ZrWSi (Pnma)

The starting structure is a calculated one, made by putting other elements into a structure from the Materials Project or the Crystallography Open Database and relaxing it with the learned potential PET-OMat.

We optimised the atoms and lattice with plane-wave r2SCAN in VASP, keeping the symmetry. We then ran the hybrid HSE06 (VASP) on the result. For comparison we relaxed it with the machine-learned potential PET-MAD-S 1.6.

Computing times, on virtual CPUs of a shared Intel Xeon server
Method | k-points | One run
r2SCAN (VASP) | 5×9×4 | not given
r2SCAN (GPAW) | 5×9×4 | 8.6 min on 8 CPUs
r2SCAN+rVV10 (VASP) | 5×9×4 | not given
r2SCAN-L (VASP) | 5×9×4 | not given
MGGAC (VASP) | 5×9×4 | not given
HSE06 (VASP) | 6×10×4 | not given
PET-MAD-S 1.6 | n/a | under 1 s on 1 CPU
One run is the wall time to compute the 12-atom cell from scratch, at fixed geometry with those k-points, plus any analysis of its bands, orbitals and charges, which differs between methods. HSE06 (VASP) takes its exact exchange from every second k-point along each axis.

HSE06 tends to make a metal's bands too wide and its moments too large, so a GGA is often nearer to measurement. The density of states is a broadened average over interpolated bands, and can be 20% or more from the value at the Fermi level itself.

Formation energy (eV/atom): r2SCAN gives −0.684, PET-MAD-S 1.6 gives −0.697
Volume per atom (Å³): r2SCAN gives 16.85, PET-MAD-S 1.6 gives 16.85
Bulk modulus (GPa): PET-MAD-S 1.6 gives 180
Density of states within 0.4 eV of E_F (states/eV per atom): r2SCAN gives 0.39, HSE06 gives 0.31

It has no band gap in r2SCAN, and the states at the Fermi level are mainly W d and Zr d. It has none in HSE06 either.

At 0 K, PET-MAD-S 1.6 finds no imaginary vibration in a supercell of 48 atoms.

The crystal is orthorhombic (Pnma). Its primitive cell in extended XYZ format, in Å:
12
Lattice="6.9591 0 0 0 3.5431 0 0 0 8.2006" pbc="T T T"
Si 5.267 0.886 2.95
Si 1.692 2.657 5.251
Si 5.171 2.657 7.05
Si 1.788 0.886 1.15
Zr 3.766 0.886 5.469
Zr 3.193 2.657 2.732
Zr 6.672 2.657 1.369
Zr 0.287 0.886 6.832
W 4.389 0.886 0.484
W 2.57 2.657 7.717
W 6.05 2.657 4.584
W 0.909 0.886 3.617